Relaxed structures: GaAl2Sb2As

In GaAl2Sb2As, every Ga atom was replaced by B or In. Each began in the structure of GaAl2Sb2As, and the atoms and the lattice relaxed within its symmetry.

BAl2Sb2As (P3m1), relaxed in PBEsol (VASP):
{"group": "P3m1", "cell": {"a": 4.047, "c": 10.136}, "sites": [["Al", "1b", "1/3", "2/3", 0.6748], ["Al", "1c", "2/3", "1/3", 0.306], ["As", "1c", "2/3", "1/3", 0.0638], ["B", "1a", 0, 0, 0.0072], ["Sb", "1a", 0, 0, 0.7831], ["Sb", "1b", "1/3", "2/3", 0.415]]}

InAl2Sb2As (P3m1), held on the lattice of GaAl2Sb2As, relaxed in PBEsol (VASP):
{"group": "P3m1", "cell": {"a": 4.252, "c": 10.403}, "sites": [["Al", "1b", "1/3", "2/3", 0.662], ["Al", "1c", "2/3", "1/3", 0.3254], ["As", "1c", "2/3", "1/3", 0.0936], ["In", "1a", 0, 0, 0.0118], ["Sb", "1a", 0, 0, 0.7466], ["Sb", "1b", "1/3", "2/3", 0.4106]]}
